Relaxed structures: Sn2Ge2SeTe3

In Sn2Ge2SeTe3, every Ge atom was replaced by Cd or Pb. Each began in the structure of Sn2Ge2SeTe3, and the atoms and the lattice relaxed within its symmetry.

Sn2Ge2SeTe3 (Pm), relaxed in rev-vdW-DF2 (VASP):
{"group": "Pm", "cell": {"a": 4.566, "b": 4.256, "c": 11.868, "beta": 90.51}, "sites": [["Ge", "1b", 0.0784, 0.5, 0.861], ["Ge", "1b", 0.4061, 0.5, 0.3834], ["Se", "1b", 0.0201, 0.5, 0.6481], ["Sn", "1a", 0.618, 0, 0.6126], ["Sn", "1a", 0.9167, 0, 0.1094], ["Te", "1a", 0.4904, 0, 0.8649], ["Te", "1a", 0.9993, 0, 0.367], ["Te", "1b", 0.4709, 0.5, 0.1537]]}

Sn2Cd2SeTe3 (Pm), held on the lattice of Sn2Ge2SeTe3, relaxed in rev-vdW-DF2 (VASP):
{"group": "Pm", "cell": {"a": 4.569, "b": 4.256, "c": 11.913, "beta": 90.36}, "sites": [["Cd", "1b", 0.2511, 0.5, 0.3824], ["Cd", "1b", 0.2512, 0.5, 0.8677], ["Se", "1b", 0.2244, 0.5, 0.6252], ["Sn", "1a", 0.7565, 0, 0.1248], ["Sn", "1a", 0.8085, 0, 0.6249], ["Te", "1a", 0.7353, 0, 0.8736], ["Te", "1a", 0.7356, 0, 0.3763], ["Te", "1b", 0.2373, 0.5, 0.125]]}
